Relaxed structures: In4GaAlSb6

One point defect at a time was put into In4GaAlSb6: In vacancy (site 4 of 4); Sb-on-In antisite (site 4 of 4); Sb vacancy (next to 1 Al, 1 Ga and 2 In). The perfect cell has 24 atoms. Its lattice was held, and the atoms relaxed.

In4GaAlSb6 (Pm), relaxed in PBE (VASP):
{"group": "Pm", "cell": {"a": 7.96, "b": 4.598, "c": 11.254, "beta": 90.01}, "sites": [["Al", "1a", 0.6639, 0, 0.6664], ["Ga", "1a", 0.3363, 0, 0.333], ["In", "1a", 0.9992, 0, 0.0009], ["In", "1b", 0.1682, 0.5, 0.6604], ["In", "1b", 0.5003, 0.5, 0.0008], ["In", "1b", 0.8317, 0.5, 0.3388], ["Sb", "1a", 0.0117, 0, 0.2562], ["Sb", "1a", 0.3459, 0, 0.5745], ["Sb", "1a", 0.6652, 0, 0.9078], ["Sb", "1b", 0.1673, 0.5, 0.9136], ["Sb", "1b", 0.4902, 0.5, 0.2549], ["Sb", "1b", 0.82, 0.5, 0.5928]]}

A neutral In vacancy (site 4 of 4) in In4GaAlSb6 (Pm), 24-atom cell, relaxed in r2SCAN (VASP):
23
Lattice="-7.8599 4.5481 0.0002 7.8599 4.5481 -0.0002 0.0003 -4.5481 -11.1105" pbc="T T T"
Sb -1.31 -2.274 -10.182
Sb -5.268 0.008 -10.066
Sb 2.592 -0.008 -10.066
Sb -1.329 2.274 -10.14
In -1.177 -2.274 -7.304
Al -5.227 0.039 -7.338
Al 2.633 -0.039 -7.338
In -1.305 2.274 -7.311
Sb 1.429 2.274 -6.543
Sb -2.687 -0.032 -6.384
Sb -2.687 4.58 -6.384
Sb -6.368 2.274 -6.251
In 1.205 2.274 -3.697
Ga -2.627 4.545 -3.688
Ga 5.233 4.551 -3.689
Sb -0.031 -0.234 -2.955
Sb -3.957 2.274 -2.951
Sb -0.031 4.782 -2.955
Sb 3.958 2.274 -2.863
In -0.009 -0.02 -0.12
In -3.978 2.274 -0.076
In -0.009 4.568 -0.12
In 3.91 2.274 -0.029

A neutral In vacancy (site 4 of 4) in In4GaAlSb6 (Pm), 24-atom cell, relaxed in PBE (VASP):
23
Lattice="-7.9596 4.5984 0.0008 7.9596 4.5984 -0.0008 0.0012 -4.5984 -11.254" pbc="T T T"
Sb -1.324 -2.299 -10.32
Sb -1.342 2.299 -10.274
Sb -5.336 0.009 -10.188
Sb 2.624 -0.009 -10.188
In -1.192 -2.299 -7.405
Al -5.295 0.044 -7.43
Al 2.664 -0.044 -7.431
In -1.319 2.299 -7.407
Sb 1.453 2.299 -6.626
Sb -2.727 -0.033 -6.465
Sb -2.727 4.631 -6.465
Sb -6.45 2.299 -6.313
Ga -2.656 0.011 -3.727
In 1.214 2.299 -3.741
Ga -2.656 4.587 -3.727
Sb -0.015 -0.263 -3.005
Sb -4.033 2.299 -2.989
Sb -0.015 4.861 -3.005
Sb 4.007 2.299 -2.901
In -0.005 -0.02 -0.134
In -4.03 2.299 -0.075
In -0.005 4.618 -0.134
In 3.96 2.299 -0.029

A neutral Sb-on-In antisite (site 4 of 4) in In4GaAlSb6 (Pm), 24-atom cell, relaxed in r2SCAN (VASP):
24
Lattice="-7.8599 4.5481 0.0002 7.8599 4.5481 -0.0002 0.0003 -4.5481 -11.1105" pbc="T T T"
In 3.939 2.274 -11.095
Sb -1.326 2.274 -10.169
Sb -1.31 -2.274 -10.101
Sb -5.236 0.004 -10.101
Sb 2.624 -0.004 -10.101
Al -5.211 -0.015 -7.414
Al 2.648 0.015 -7.414
In -1.334 2.274 -7.356
In 6.528 2.274 -7.297
Sb -6.432 2.274 -6.612
Sb 1.4 2.274 -6.61
Sb -2.72 0.007 -6.39
Sb -2.72 4.541 -6.39
In 1.326 2.274 -3.796
Sb -6.469 2.274 -3.687
Ga 5.192 4.518 -3.726
Ga -2.668 4.578 -3.726
Sb -0.16 0.078 -2.837
Sb -3.653 2.274 -2.799
Sb 3.99 2.274 -2.848
Sb -0.16 4.47 -2.837
In -0.01 0.011 0.001
In 3.916 2.274 -0.024
In -0.01 4.537 0.001

A neutral Sb-on-In antisite (site 4 of 4) in In4GaAlSb6 (Pm), 24-atom cell, relaxed in PBE (VASP):
24
Lattice="-7.9596 4.5984 0.0008 7.9596 4.5984 -0.0008 0.0012 -4.5984 -11.254" pbc="T T T"
In 3.987 2.299 -11.227
Sb -1.339 2.299 -10.304
Sb -1.32 -2.299 -10.245
Sb -5.299 0.009 -10.214
Sb 2.66 -0.009 -10.215
Al -5.271 -0.017 -7.502
Al 2.689 0.017 -7.502
In -1.347 2.299 -7.46
In 6.613 2.299 -7.404
Sb -6.508 2.299 -6.683
Sb 1.422 2.299 -6.702
Sb -2.752 0.009 -6.479
Sb -2.752 4.59 -6.479
In 1.349 2.299 -3.857
Ga -2.707 4.631 -3.778
Ga 5.252 4.566 -3.779
Sb -6.573 2.299 -3.739
Sb -0.159 0.082 -2.876
Sb 4.035 2.299 -2.874
Sb -0.159 4.517 -2.876
Sb -3.735 2.299 -2.837
In 0 0.007 0
In 3.968 2.299 -0.015
In 0 4.592 0

A neutral Sb vacancy (next to 1 Al, 1 Ga and 2 In) in In4GaAlSb6 (Pm), 24-atom cell, relaxed in r2SCAN (VASP):
23
Lattice="-7.8599 4.5481 0.0002 7.8599 4.5481 -0.0002 0.0003 -4.5481 -11.1105" pbc="T T T"
In 7.801 0 -11.036
Sb -5.196 0 -10.225
Sb 2.627 0 -10.136
Sb -1.293 -2.238 -9.99
Sb -1.293 2.238 -9.99
Al 2.101 4.548 -7.64
Al 2.815 0 -7.429
In -1.557 -1.715 -7.087
In -1.557 1.715 -7.087
Sb 1.366 2.188 -6.656
Sb -6.494 2.36 -6.656
Sb -2.499 4.548 -6.543
Ga -2.574 4.548 -3.89
In -6.489 2.206 -3.834
In 1.371 2.342 -3.834
Ga 5.343 4.548 -3.367
Sb 4.067 2.245 -2.894
Sb -3.793 2.303 -2.894
Sb -0.087 4.548 -2.862
Sb 0.058 0 -2.837
In -3.838 2.224 -0.018
In 4.022 2.324 -0.019
In -0.036 4.548 -0.02

A neutral Sb vacancy (next to 1 Al, 1 Ga and 2 In) in In4GaAlSb6 (Pm), 24-atom cell, relaxed in PBE (VASP):
23
Lattice="-7.9596 4.5984 0.0008 7.9596 4.5984 -0.0008 0.0012 -4.5984 -11.254" pbc="T T T"
In -0.039 4.598 -11.186
Sb -5.25 0 -10.35
Sb 2.647 0 -10.259
Sb -1.304 -2.271 -10.128
Sb -1.304 2.271 -10.128
Al 2.105 4.598 -7.751
Al 2.848 0 -7.528
In -1.561 -1.738 -7.196
In -1.561 1.738 -7.196
Sb 1.385 2.211 -6.743
Sb -6.575 2.387 -6.742
Sb -2.544 4.598 -6.637
In -6.568 2.224 -3.882
In 1.392 2.374 -3.883
Ga -2.614 4.598 -3.944
Ga 5.41 4.598 -3.363
Sb 0.071 0 -2.878
Sb -3.847 2.334 -2.918
Sb 4.112 2.264 -2.919
Sb -0.092 4.598 -2.904
In 4.074 2.36 -0.011
In -0.047 4.598 -0.027
In 4.074 6.837 -0.011
